Crystal record: In5CN4 (I4/m)

In5CN4 was derived from Sc5CN4 (I4/m) by replacing Sc by In.

We optimised the atoms and lattice with plane-wave PBEsol in VASP, keeping the symmetry. For comparison we relaxed it with the machine-learned potential PET-OMAD-S.

Computing times, on virtual CPUs of a shared Intel Xeon server
Method | k-points | One run
PBEsol (VASP) | 8×8×8 | 2.9 min on 2 CPUs
PET-OMAD-S | n/a | under 1 s on 1 CPU
One run is the wall time to compute the 10-atom cell from scratch, at fixed geometry with those k-points, plus any analysis of its bands, orbitals and charges, which differs between methods.

The formation energy's elemental references include diamond-cubic C. The density of states is a broadened average over interpolated bands, and can be 20% or more from the value at the Fermi level itself.

Tetragonal, I4/m (No. 87), with a = 7.397 Å, c = 4.669 Å
C 2b (0, 0, 1/2)
N 8h (0.303, 0.097, 0)
In 2a (0, 0, 0), 8h (0.200, 0.399, 0)

Method | Formation energy (eV/atom) | Volume per atom (Å³) | Bulk modulus (GPa) | Density of states at E_F (states/eV per atom)
PBEsol | 0.428 | 12.77 | n/a | 0.46
PET-OMAD-S | 0.435 | 12.81 | 163 | n/a

It has no band gap in PBEsol, and the states at the Fermi level are mainly N p and C p.

At 0 K, PET-OMAD-S finds no imaginary vibration in a supercell of 80 atoms. In PBEsol it is unstable against its elements.